SrMn2C2 (I4/mmm)

The starting structure is a calculated one from the Alexandria database (agm005956797).

Structure relaxed by r2SCAN in the program VASP. Also run on that structure: optPBE-vdW (VASP). Relaxed separately: PBEsol (VASP) and the machine-learned potential SevenNet-l3i5.

Computing times, on virtual CPUs of a shared Intel Xeon server
Method | k-points | One run
r2SCAN (VASP) | 10×10×10 | not given
r2SCAN (GPAW) | 10×10×10 | 4.5 min on 8 CPUs
PBEsol (VASP) | 10×10×10 | not given
optPBE-vdW (VASP) | 10×10×10 | not given
SevenNet-l3i5 | n/a | under 1 s on 1 CPU
PBEsol+DMFT (w2dynamics) | 10×10×10 | not given
One run is the wall time to compute the 5-atom cell from scratch, at fixed geometry with those k-points, plus any analysis of its bands, orbitals and charges, which differs between methods. DMFT's k-points and times are for primitive cells, which can have fewer atoms, and one run covers its bands and all the iterations of its loop.

r2SCAN tends to overstate a metal's moments. The formation energy's elemental references include diamond-cubic C and antiferromagnetic fcc Mn. optPBE-vdW is a nonlocal van der Waals functional whose exchange was fitted to molecular dimers. The density of states is a broadened average over interpolated bands, and can be 20% or more from the value at the Fermi level itself. Bulk SrMn2C2 was computed with parallel spins. At its relaxed geometry under PBEsol, the lower of two antiparallel starts ends within 15 meV per magnetic atom, so the true order is left open. That test may not hold for r2SCAN, which finds much larger moments.

Tetragonal, I4/mmm (No. 139), with a = 3.478 Å, c = 11.149 Å
C 4e (0, 0, 0.3367)
Mn 4d (0, 1/2, 1/4)
Sr 2a (0, 0, 0)

At 0 K, PBEsol finds no imaginary vibration at the zone centre.

Property | r2SCAN | PBEsol | SevenNet-l3i5 | optPBE-vdW
Formation energy (eV/atom) | −0.125 | −0.152 | −0.150 | n/a
Spin moment per atom (μB) | 0.83 | 0.34 | n/a | 0.66
Volume per atom (Å³) | 13.49 | 13.09 | 13.08 | n/a
Bulk modulus (GPa) | n/a | n/a | 107 | n/a
Density of states at E_F (states/eV per atom) | 0.35 | 0.69 | n/a | 0.66
Highest phonon at Γ (cm⁻¹) | n/a | 617 | 529 | n/a

It has no band gap in r2SCAN, and the states at the Fermi level are mainly Mn d. Dynamical mean-field theory (PBEsol+DMFT in w2dynamics; U = 6 eV and J = 0.76 eV on Mn d) describes the paramagnet at 600 K. Such results depend on U and J. The paramagnet is a metal whose quasiparticles are damped, so its mass enhancement is rough. It has a mass enhancement of 2.1 and unscreened d moments of up to 1.0 μB.